Relaxed structures: VNbCP

Biaxial strain was applied to VNbCP in the (10-10) plane. Positive strain is tensile. Indices refer to the conventional cell of the ordered crystal (P-6m2). The atoms and the rest of the lattice relaxed, so that the only stress is the imposed one.

VNbCP (P-6m2), -0.8% biaxial strain in the (10-10) plane, relaxed in PBEsol (VASP):
{"group": "Amm2", "cell": {"a": 11.061, "b": 3.137, "c": 5.512}, "sites": [["C", "4c", 0.2677, 0, 0.0003], ["Nb", "4c", 0.1582, 0, 0.3331], ["P", "2a", 0, 0, 0.6645], ["P", "2b", 0.5, 0, 0.3351], ["V", "4c", 0.3567, 0, 0.6668]]}

VNbCP (P-6m2), -1.6% biaxial strain in the (10-10) plane, relaxed in PBEsol (VASP):
{"group": "Amm2", "cell": {"a": 10.972, "b": 3.111, "c": 5.549}, "sites": [["C", "4c", 0.2679, 0, 0.0005], ["Nb", "4c", 0.1581, 0, 0.3329], ["P", "2a", 0, 0, 0.6623], ["P", "2b", 0.5, 0, 0.3369], ["V", "4c", 0.357, 0, 0.6669]]}

VNbCP (P-6m2), -2.4% biaxial strain in the (10-10) plane, relaxed in PBEsol (VASP):
{"group": "Amm2", "cell": {"a": 10.883, "b": 3.086, "c": 5.587}, "sites": [["C", "4c", 0.2682, 0, 0.0008], ["Nb", "4c", 0.158, 0, 0.3326], ["P", "2a", 0, 0, 0.66], ["P", "2b", 0.5, 0, 0.3389], ["V", "4c", 0.3572, 0, 0.6672]]}

VNbCP (P-6m2), -2.4% biaxial strain in the (10-10) plane, other dimensions held, relaxed in PBEsol (VASP):
{"group": "Amm2", "cell": {"a": 10.883, "b": 3.086, "c": 5.477}, "sites": [["C", "4c", 0.2686, 0, 0.0004], ["Nb", "4c", 0.1579, 0, 0.3328], ["P", "2a", 0, 0, 0.6627], ["P", "2b", 0.5, 0, 0.3367], ["V", "4c", 0.3577, 0, 0.6671]]}
